Cr3Al2B2 (Cmmm)

The starting structure is a calculated one, made by putting other elements into a structure from the Materials Project or the Crystallography Open Database and relaxing it with the learned potential PET-OMat.

Structure relaxed by r2SCAN in the program VASP. Relaxed separately: PBEsol (VASP) and the machine-learned potential PET-OMat-S.

Computing times, on virtual CPUs of a shared Intel Xeon server
Method | k-points | One run
r2SCAN (VASP) | 13×14×13 | not given
r2SCAN (GPAW) | 13×14×13 | 32 min on 8 CPUs
PBEsol (VASP) | 13×14×13 | not given
PET-OMat-S | n/a | under 1 s on 1 CPU
PBEsol+DMFT (w2dynamics) | 12×12×12 | not given
One run is the wall time to compute the 7-atom cell from scratch, at fixed geometry with those k-points, plus any analysis of its bands, orbitals and charges, which differs between methods. DMFT's k-points and times are for primitive cells, which can have fewer atoms, and one run covers its bands and all the iterations of its loop.

r2SCAN tends to overstate a metal's moments. The density of states is a broadened average over interpolated bands, and can be 20% or more from the value at the Fermi level itself. Bulk Cr3Al2B2 was computed with parallel spins. At its relaxed geometry under PBEsol, one antiparallel start ends about 20 meV per magnetic atom lower, so the moment, gap and stability given are not the ground state's. That test may not hold for r2SCAN, which finds much larger moments.

The crystal is orthorhombic (Cmmm). Its primitive cell in extended XYZ format, in Å:
7
Lattice="0.4892 -2.8926 0 0 0 2.9518 -8.1935 -2.8735 0" pbc="T T T"
B -3.492 -2.078 1.476
B -4.212 -3.688 1.476
Al -1.266 -1.702 1.476
Al -6.438 -4.064 1.476
Cr 0 0 0
Cr -5.08 -2.347 0
Cr -2.624 -3.419 0

Property | Method and value
Formation energy (eV/atom) | r2SCAN gives −0.300, PBEsol gives −0.344, PET-OMat-S gives −0.336
Spin moment per atom (μB) | r2SCAN gives 0.54, PBEsol gives 0.37
Volume per atom (Å³) | r2SCAN gives 10.59, PBEsol gives 10.41, PET-OMat-S gives 10.75
Bulk modulus (GPa) | PET-OMat-S gives 186
Density of states at E_F (states/eV per atom) | r2SCAN gives 0.35, PBEsol gives 0.67

It has no band gap in r2SCAN, and the states at the Fermi level are mainly Cr d. Dynamical mean-field theory (PBEsol+DMFT in w2dynamics; U = 4.5 eV and J = 0.7 eV on Cr d) describes the paramagnet at 600 K. Such results depend on U and J. The paramagnet is a bad metal, in which d electrons of Cr scatter too strongly to form quasiparticles, so it has no mass enhancement. It has unscreened d moments of up to 2.5 μB.

At 0 K, PET-OMat-S finds no imaginary vibration in a supercell of 28 atoms.